Relaxed structures: WO3

In WO3, a fraction x of the W atoms was replaced by Mo. Every composition used one cell of 16 atoms with 4 of these sites, and the atoms and the lattice relaxed.

WO3 (P4/ncc), relaxed in HSE06 (our DFT code):
{"group": "P4/ncc", "origin": 2, "cell": {"a": 5.248, "c": 7.964}, "sites": [["O", "4c", 0.25, 0.25, 0.4972], ["O", "8f", 0.0283, 0.5283, 0.75], ["W", "4c", 0.25, 0.25, 0.2138]]}

WO3 (P4/ncc), relaxed in rev-vdW-DF2 (VASP):
{"group": "P4/ncc", "origin": 2, "cell": {"a": 5.252, "c": 7.886}, "sites": [["O", "4c", 0.25, 0.25, 0.4931], ["O", "8f", 0.0509, 0.5509, 0.75], ["W", "4c", 0.25, 0.25, 0.2182]]}

WO3 (P4/ncc), relaxed in AM05 (SIESTA):
{"group": "P4/ncc", "origin": 2, "cell": {"a": 5.217, "c": 7.886}, "sites": [["O", "4c", 0.25, 0.25, 0.4929], ["O", "8f", 0.0496, 0.5496, 0.75], ["W", "4c", 0.25, 0.25, 0.2159]]}

MoW3O12 (P4), relaxed in HSE06 (our DFT code):
{"group": "P4", "cell": {"a": 5.223, "c": 8.051}, "sites": [["Mo", "1b", 0.5, 0.5, 0.2894], ["O", "1a", 0, 0, 0.4981], ["O", "1a", 0, 0, 0.9982], ["O", "1b", 0.5, 0.5, 0.0017], ["O", "1b", 0.5, 0.5, 0.4994], ["O", "4d", 0.218, 0.7176, 0.7493], ["O", "4d", 0.2206, 0.2806, 0.2507], ["W", "1a", 0, 0, 0.2122], ["W", "1a", 0, 0, 0.7119], ["W", "1b", 0.5, 0.5, 0.7893]]}

MoW3O12 (P4), relaxed in r2SCAN (our DFT code):
{"group": "P4", "cell": {"a": 5.2, "c": 8.013}, "sites": [["Mo", "1b", 0.5, 0.5, 0.2891], ["O", "1a", 0, 0, 0.4955], ["O", "1a", 0, 0, 0.9957], ["O", "1b", 0.5, 0.5, 0.004], ["O", "1b", 0.5, 0.5, 0.5028], ["O", "4d", 0.2035, 0.7032, 0.7493], ["O", "4d", 0.2036, 0.2969, 0.2506], ["W", "1a", 0, 0, 0.2125], ["W", "1a", 0, 0, 0.7121], ["W", "1b", 0.5, 0.5, 0.7887]]}

MoW3O12 (P4), relaxed in r2SCAN+rVV10 (our DFT code):
{"group": "P4", "cell": {"a": 5.169, "c": 7.959}, "sites": [["Mo", "1b", 0.5, 0.5, 0.2891], ["O", "1a", 0, 0, 0.4938], ["O", "1a", 0, 0, 0.9939], ["O", "1b", 0.5, 0.5, 0.0057], ["O", "1b", 0.5, 0.5, 0.5047], ["O", "4d", 0.1968, 0.3038, 0.2506], ["O", "4d", 0.1968, 0.6965, 0.7493], ["W", "1a", 0, 0, 0.2126], ["W", "1a", 0, 0, 0.7123], ["W", "1b", 0.5, 0.5, 0.7886]]}

MoWO6 (P4/n), relaxed in HSE06 (our DFT code):
{"group": "P4/n", "origin": 2, "cell": {"a": 5.193, "c": 8.171}, "sites": [["Mo", "2c", 0.25, 0.25, 0.7084], ["O", "2c", 0.25, 0.25, 0.5021], ["O", "2c", 0.25, 0.25, 0.9997], ["O", "8g", 0.035, 0.9644, 0.2514], ["W", "2c", 0.25, 0.25, 0.2088]]}

MoWO6 (P4/n), relaxed in rev-vdW-DF2 (VASP):
{"group": "P4/n", "origin": 2, "cell": {"a": 5.203, "c": 7.998}, "sites": [["Mo", "2c", 0.25, 0.25, 0.7117], ["O", "2c", 0.25, 0.25, 0.4947], ["O", "2c", 0.25, 0.25, 0.9937], ["O", "8g", 0.0538, 0.9449, 0.2516], ["W", "2c", 0.25, 0.25, 0.2134]]}

MoWO6 (P4/n), relaxed in r2SCAN+rVV10 (our DFT code):
{"group": "P4/n", "origin": 2, "cell": {"a": 5.148, "c": 8.022}, "sites": [["Mo", "2c", 0.25, 0.25, 0.7091], ["O", "2c", 0.25, 0.25, 0.4956], ["O", "2c", 0.25, 0.25, 0.9947], ["O", "8g", 0.0554, 0.9444, 0.2513], ["W", "2c", 0.25, 0.25, 0.21]]}

MoWO6 (P4/n), relaxed in AM05 (SIESTA):
{"group": "P4/n", "origin": 2, "cell": {"a": 5.185, "c": 7.986}, "sites": [["Mo", "2c", 0.25, 0.25, 0.7118], ["O", "2c", 0.25, 0.25, 0.4946], ["O", "2c", 0.25, 0.25, 0.9937], ["O", "8g", 0.0522, 0.9474, 0.2512], ["W", "2c", 0.25, 0.25, 0.2122]]}

Mo3WO12 (P4), unstable to distortion according to a learned potential, relaxed in PBEsol (our DFT code):
{"group": "P4", "cell": {"a": 5.174, "c": 8.047}, "sites": [["Mo", "1a", 0, 0, 0.2097], ["Mo", "1a", 0, 0, 0.7092], ["Mo", "1b", 0.5, 0.5, 0.2897], ["O", "1a", 0, 0, 0.4966], ["O", "1a", 0, 0, 0.9969], ["O", "1b", 0.5, 0.5, 0.0049], ["O", "1b", 0.5, 0.5, 0.5037], ["O", "4d", 0.1999, 0.7008, 0.7493], ["O", "4d", 0.2008, 0.299, 0.2507], ["W", "1b", 0.5, 0.5, 0.7892]]}

Mo3WO12 (P4), unstable to distortion according to a learned potential, relaxed in r2SCAN (our DFT code):
{"group": "P4", "cell": {"a": 5.158, "c": 8.175}, "sites": [["Mo", "1a", 0, 0, 0.207], ["Mo", "1a", 0, 0, 0.7067], ["Mo", "1b", 0.5, 0.5, 0.2923], ["O", "1a", 0, 0, 0.499], ["O", "1a", 0, 0, 0.9991], ["O", "1b", 0.5, 0.5, 0.0026], ["O", "1b", 0.5, 0.5, 0.5013], ["O", "4d", 0.1989, 0.3008, 0.2507], ["O", "4d", 0.1989, 0.6993, 0.7494], ["W", "1b", 0.5, 0.5, 0.792]]}

Mo3WO12 (P4), unstable to distortion according to a learned potential, relaxed in r2SCAN+rVV10 (our DFT code):
{"group": "P4", "cell": {"a": 5.132, "c": 8.092}, "sites": [["Mo", "1a", 0, 0, 0.2071], ["Mo", "1a", 0, 0, 0.7068], ["Mo", "1b", 0.5, 0.5, 0.2921], ["O", "1a", 0, 0, 0.4966], ["O", "1a", 0, 0, 0.9967], ["O", "1b", 0.5, 0.5, 0.0049], ["O", "1b", 0.5, 0.5, 0.5037], ["O", "4d", 0.1934, 0.6939, 0.7494], ["O", "4d", 0.1936, 0.306, 0.2507], ["W", "1b", 0.5, 0.5, 0.7917]]}

MoO3 (P4/ncc), unstable to distortion according to a learned potential, relaxed in HSE06 (our DFT code):
{"group": "P4/ncc", "origin": 2, "cell": {"a": 5.135, "c": 8.519}, "sites": [["Mo", "4c", 0.25, 0.25, 0.2039], ["O", "4c", 0.25, 0.25, 0.0077], ["O", "8f", 0.0406, 0.5406, 0.75]]}

MoO3 (P4/ncc), unstable to distortion according to a learned potential, relaxed in PBEsol (our DFT code):
{"group": "P4/ncc", "origin": 2, "cell": {"a": 5.149, "c": 8.123}, "sites": [["Mo", "4c", 0.25, 0.25, 0.2078], ["O", "4c", 0.25, 0.25, 0.4974], ["O", "8f", 0.0521, 0.5521, 0.75]]}

MoO3 (P4/ncc), unstable to distortion according to a learned potential, relaxed in r2SCAN (our DFT code):
{"group": "P4/ncc", "origin": 2, "cell": {"a": 5.136, "c": 8.272}, "sites": [["Mo", "4c", 0.25, 0.25, 0.2054], ["O", "4c", 0.25, 0.25, 0.0002], ["O", "8f", 0.0528, 0.5528, 0.75]]}

MoO3 (P4/ncc), unstable to distortion according to a learned potential, relaxed in rev-vdW-DF2 (VASP):
{"group": "P4/ncc", "origin": 2, "cell": {"a": 5.153, "c": 8.145}, "sites": [["Mo", "4c", 0.25, 0.25, 0.2076], ["O", "4c", 0.25, 0.25, 0.4965], ["O", "8f", 0.058, 0.558, 0.75]]}

MoO3 (P4/ncc), unstable to distortion according to a learned potential, relaxed in r2SCAN+rVV10 (our DFT code):
{"group": "P4/ncc", "origin": 2, "cell": {"a": 5.111, "c": 8.168}, "sites": [["Mo", "4c", 0.25, 0.25, 0.2055], ["O", "4c", 0.25, 0.25, 0.4973], ["O", "8f", 0.0582, 0.5582, 0.75]]}
